Relaxed structures: AuIn3SnSb

In AuIn3SnSb, one Sn atom in 4 was replaced by Zn or Ge. All runs used one cell of 24 atoms, in which the atoms and the lattice relaxed.

AuIn3SnSb (Pmm2), relaxed in r2SCAN+D3(BJ)-ATM+SOC:
{"group": "Pmm2", "cell": {"a": 4.638, "b": 4.691, "c": 7.486}, "sites": [["Au", "1c", 0.5, 0, 0.0055], ["In", "1a", 0, 0, 0.227], ["In", "1d", 0.5, 0.5, 0.223], ["In", "1d", 0.5, 0.5, 0.7682], ["Sb", "1a", 0, 0, 0.7856], ["Sn", "1b", 0, 0.5, 0.4907]]}

AuIn3SnSb (Pmm2), relaxed in HSE06:
{"group": "Pmm2", "cell": {"a": 4.703, "b": 4.809, "c": 7.381}, "sites": [["Au", "1a", 0, 0, 0.0023], ["In", "1b", 0, 0.5, 0.2242], ["In", "1b", 0, 0.5, 0.77], ["In", "1c", 0.5, 0, 0.2275], ["Sb", "1c", 0.5, 0, 0.7808], ["Sn", "1d", 0.5, 0.5, 0.4952]]}

Zn substituting for Sn in AuIn3SnSb (Pmm2), 1 in 4, relaxed in r2SCAN:
{"group": "Imm2", "cell": {"a": 9.162, "b": 10.273, "c": 13.634}, "sites": [["Au", "8e", 0.2457, 0.2501, 0.2521], ["In", "4c", 0.2368, 0.5, 0.6371], ["In", "4c", 0.2375, 0.5, 0.3692], ["In", "4c", 0.2388, 0, 0.3585], ["In", "4c", 0.2496, 0, 0.6465], ["In", "4d", 0, 0.2395, 0.8656], ["In", "4d", 0, 0.2567, 0.3787], ["Sb", "4d", 0, 0.262, 0.123], ["Sb", "4d", 0, 0.2766, 0.6172], ["Sn", "2a", 0, 0, 0.0081], ["Sn", "2a", 0, 0, 0.5095], ["Sn", "2b", 0, 0.5, 0.9888], ["Zn", "2b", 0, 0.5, 0.4935]]}

Zn substituting for Sn in AuIn3SnSb (Pmm2), 1 in 4, relaxed in PBEsol:
{"group": "Imm2", "cell": {"a": 9.304, "b": 9.932, "c": 13.589}, "sites": [["Au", "8e", 0.2475, 0.249, 0.2508], ["In", "4c", 0.2346, 0.5, 0.3701], ["In", "4c", 0.2383, 0.5, 0.6312], ["In", "4c", 0.2462, 0, 0.3604], ["In", "4c", 0.2466, 0, 0.6423], ["In", "4d", 0, 0.2468, 0.8648], ["In", "4d", 0, 0.26, 0.3763], ["Sb", "4d", 0, 0.2497, 0.1304], ["Sb", "4d", 0, 0.2679, 0.6237], ["Sn", "2a", 0, 0, 0.5025], ["Sn", "2a", 0, 0, 0.9993], ["Sn", "2b", 0, 0.5, 0.9985], ["Zn", "2b", 0, 0.5, 0.4982]]}

Zn substituting for Sn in AuIn3SnSb (Pmm2), 1 in 4, relaxed in HISS:
{"group": "Imm2", "cell": {"a": 9.144, "b": 10.235, "c": 13.594}, "sites": [["Au", "8e", 0.2462, 0.2489, 0.2503], ["In", "4c", 0.2375, 0.5, 0.6377], ["In", "4c", 0.2387, 0.5, 0.3694], ["In", "4c", 0.2398, 0, 0.3602], ["In", "4c", 0.248, 0, 0.6468], ["In", "4d", 0, 0.2376, 0.8652], ["In", "4d", 0, 0.2559, 0.3776], ["Sb", "4d", 0, 0.263, 0.1229], ["Sb", "4d", 0, 0.2762, 0.6171], ["Sn", "2a", 0, 0, 0.0102], ["Sn", "2a", 0, 0, 0.5101], ["Sn", "2b", 0, 0.5, 0.9902], ["Zn", "2b", 0, 0.5, 0.4943]]}

Zn substituting for Sn in AuIn3SnSb (Pmm2), 1 in 4, relaxed in HSE06:
{"group": "Imm2", "cell": {"a": 9.231, "b": 10.239, "c": 13.653}, "sites": [["Au", "8e", 0.2461, 0.2486, 0.2501], ["In", "4c", 0.237, 0.5, 0.3696], ["In", "4c", 0.2379, 0.5, 0.6366], ["In", "4c", 0.2424, 0, 0.3609], ["In", "4c", 0.2472, 0, 0.6459], ["In", "4d", 0, 0.2417, 0.8641], ["In", "4d", 0, 0.2564, 0.3769], ["Sb", "4d", 0, 0.2572, 0.1245], ["Sb", "4d", 0, 0.2737, 0.6187], ["Sn", "2a", 0, 0, 0.0061], ["Sn", "2a", 0, 0, 0.5082], ["Sn", "2b", 0, 0.5, 0.9945], ["Zn", "2b", 0, 0.5, 0.4963]]}

Ge substituting for Sn in AuIn3SnSb (Pmm2), 1 in 4, relaxed in r2SCAN:
{"group": "Imm2", "cell": {"a": 9.3, "b": 9.722, "c": 14.463}, "sites": [["Au", "8e", 0.2498, 0.2499, 0.7527], ["Ge", "2b", 0, 0.5, 0.4834], ["In", "4c", 0.2285, 0.5, 0.6295], ["In", "4c", 0.2441, 0, 0.6384], ["In", "4c", 0.2475, 0.5, 0.3649], ["In", "4c", 0.2489, 0, 0.3594], ["In", "4d", 0, 0.2465, 0.8665], ["In", "4d", 0, 0.255, 0.3689], ["Sb", "4d", 0, 0.2524, 0.1399], ["Sb", "4d", 0, 0.2581, 0.6342], ["Sn", "2a", 0, 0, 0.0057], ["Sn", "2a", 0, 0, 0.4964], ["Sn", "2b", 0, 0.5, 0.9998]]}

Ge substituting for Sn in AuIn3SnSb (Pmm2), 1 in 4, relaxed in PBEsol:
{"group": "Imm2", "cell": {"a": 9.25, "b": 9.719, "c": 14.184}, "sites": [["Au", "8e", 0.2499, 0.2496, 0.7512], ["Ge", "2b", 0, 0.5, 0.994], ["In", "4c", 0.2375, 0.5, 0.1326], ["In", "4c", 0.2425, 0.5, 0.8656], ["In", "4c", 0.2446, 0, 0.1398], ["In", "4c", 0.2498, 0, 0.86], ["In", "4d", 0, 0.2477, 0.3659], ["In", "4d", 0, 0.2567, 0.87], ["Sb", "4d", 0, 0.2497, 0.6363], ["Sb", "4d", 0, 0.2588, 0.1309], ["Sn", "2a", 0, 0, 0.5006], ["Sn", "2a", 0, 0, 0.9971], ["Sn", "2b", 0, 0.5, 0.501]]}

Ge substituting for Sn in AuIn3SnSb (Pmm2), 1 in 4, relaxed in r2SCAN+D3(BJ)-ATM+SOC:
{"group": "Imm2", "cell": {"a": 9.207, "b": 9.732, "c": 14.286}, "sites": [["Au", "8e", 0.25, 0.2498, 0.7524], ["Ge", "2b", 0, 0.5, 0.9865], ["In", "4c", 0.232, 0.5, 0.1314], ["In", "4c", 0.244, 0, 0.1394], ["In", "4c", 0.2459, 0.5, 0.864], ["In", "4c", 0.2491, 0, 0.859], ["In", "4d", 0, 0.2473, 0.3673], ["In", "4d", 0, 0.2554, 0.8703], ["Sb", "4d", 0, 0.2514, 0.638], ["Sb", "4d", 0, 0.2596, 0.1325], ["Sn", "2a", 0, 0, 0.5034], ["Sn", "2a", 0, 0, 0.9968], ["Sn", "2b", 0, 0.5, 0.5]]}

Ge substituting for Sn in AuIn3SnSb (Pmm2), 1 in 4, relaxed in HISS:
{"group": "Imm2", "cell": {"a": 9.283, "b": 9.719, "c": 14.346}, "sites": [["Au", "8e", 0.2489, 0.2507, 0.7514], ["Ge", "2b", 0, 0.5, 0.4841], ["In", "4c", 0.2274, 0.5, 0.6292], ["In", "4c", 0.2411, 0, 0.6382], ["In", "4c", 0.2475, 0.5, 0.3654], ["In", "4c", 0.2485, 0.5, 0.8608], ["In", "4d", 0, 0.2473, 0.8672], ["In", "4d", 0, 0.2556, 0.3683], ["Sb", "4d", 0, 0.2501, 0.1404], ["Sb", "4d", 0, 0.2563, 0.6332], ["Sn", "2a", 0, 0, 0.0065], ["Sn", "2a", 0, 0, 0.4942], ["Sn", "2b", 0, 0.5, 0.0044]]}

Ge substituting for Sn in AuIn3SnSb (Pmm2), 1 in 4, relaxed in HSE06:
{"group": "Imm2", "cell": {"a": 9.354, "b": 9.79, "c": 14.324}, "sites": [["Au", "8e", 0.2496, 0.2509, 0.7508], ["Ge", "2b", 0, 0.5, 0.49], ["In", "4c", 0.2326, 0.5, 0.6308], ["In", "4c", 0.2438, 0, 0.6388], ["In", "4c", 0.2449, 0.5, 0.366], ["In", "4c", 0.2496, 0.5, 0.8613], ["In", "4d", 0, 0.2483, 0.8658], ["In", "4d", 0, 0.2561, 0.3687], ["Sb", "4d", 0, 0.2494, 0.1382], ["Sb", "4d", 0, 0.2578, 0.6319], ["Sn", "2a", 0, 0, 0.0036], ["Sn", "2a", 0, 0, 0.4968], ["Sn", "2b", 0, 0.5, 0.0031]]}
